Relaxed structures: Li2GeMoO6

Hydrostatic pressure was applied to Li2GeMoO6. The atoms and the lattice relaxed at each pressure.

Li2GeMoO6 (R-3), relaxed in LDA (GPAW):
{"group": "R-3", "cell": {"a": 4.971, "c": 12.971}, "sites": [["Ge", "3a", 0, 0, 0], ["Li", "6c", 0, 0, 0.2226], ["Mo", "3b", 0, 0, 0.5], ["O", "18f", 0.0053, 0.6156, 0.7517]]}

Li2GeMoO6 (R-3), at 2 GPa, relaxed in r2SCAN (VASP):
{"group": "R-3", "cell": {"a": 4.99, "c": 13.035}, "sites": [["Ge", "3a", 0, 0, 0], ["Li", "6c", 0, 0, 0.2219], ["Mo", "3b", 0, 0, 0.5], ["O", "18f", 0.0073, 0.3882, 0.7514]]}

Li2GeMoO6 (R-3), at 2 GPa, relaxed in PBEsol (VASP):
{"group": "R-3", "cell": {"a": 4.991, "c": 13.046}, "sites": [["Ge", "3a", 0, 0, 0], ["Li", "6c", 0, 0, 0.2217], ["Mo", "3b", 0, 0, 0.5], ["O", "18f", 0.0067, 0.6184, 0.7515]]}

Li2GeMoO6 (R-3), at 4 GPa, relaxed in r2SCAN (VASP):
{"group": "R-3", "cell": {"a": 4.968, "c": 13.003}, "sites": [["Ge", "3a", 0, 0, 0], ["Li", "6c", 0, 0, 0.2195], ["Mo", "3b", 0, 0, 0.5], ["O", "18f", 0.0076, 0.6211, 0.7514]]}

Li2GeMoO6 (R-3), at 4 GPa, relaxed in PBEsol (VASP):
{"group": "R-3", "cell": {"a": 4.971, "c": 13.002}, "sites": [["Ge", "3a", 0, 0, 0], ["Li", "6c", 0, 0, 0.2208], ["Mo", "3b", 0, 0, 0.5], ["O", "18f", 0.0069, 0.3866, 0.7514]]}

Li2GeMoO6 (R-3), at 6 GPa, relaxed in r2SCAN (VASP):
{"group": "R-3", "cell": {"a": 4.95, "c": 12.959}, "sites": [["Ge", "3a", 0, 0, 0], ["Li", "6c", 0, 0, 0.2194], ["Mo", "3b", 0, 0, 0.5], ["O", "18f", 0.0077, 0.6227, 0.7513]]}

Li2GeMoO6 (R-3), at 6 GPa, relaxed in PBEsol (VASP):
{"group": "R-3", "cell": {"a": 4.951, "c": 12.961}, "sites": [["Ge", "3a", 0, 0, 0], ["Li", "6c", 0, 0, 0.2198], ["Mo", "3b", 0, 0, 0.5], ["O", "18f", 0.0071, 0.3849, 0.7513]]}

Li2GeMoO6 (R-3), at 8 GPa, relaxed in r2SCAN (VASP):
{"group": "R-3", "cell": {"a": 4.924, "c": 12.951}, "sites": [["Ge", "3a", 0, 0, 0], ["Li", "6c", 0, 0, 0.2144], ["Mo", "3b", 0, 0, 0.5], ["O", "18f", 0.0083, 0.3828, 0.7514]]}

Li2GeMoO6 (R-3), at 8 GPa, relaxed in PBEsol (VASP):
{"group": "R-3", "cell": {"a": 4.932, "c": 12.922}, "sites": [["Ge", "3a", 0, 0, 0], ["Li", "6c", 0, 0, 0.2188], ["Mo", "3b", 0, 0, 0.5], ["O", "18f", 0.0072, 0.6239, 0.7513]]}

Li2GeMoO6 (R-3), at 8 GPa, relaxed in LDA (GPAW):
{"group": "R-3", "cell": {"a": 4.899, "c": 12.815}, "sites": [["Ge", "3a", 0, 0, 0], ["Li", "6c", 0, 0, 0.2191], ["Mo", "3b", 0, 0, 0.5], ["O", "18f", 0.0058, 0.6224, 0.7515]]}
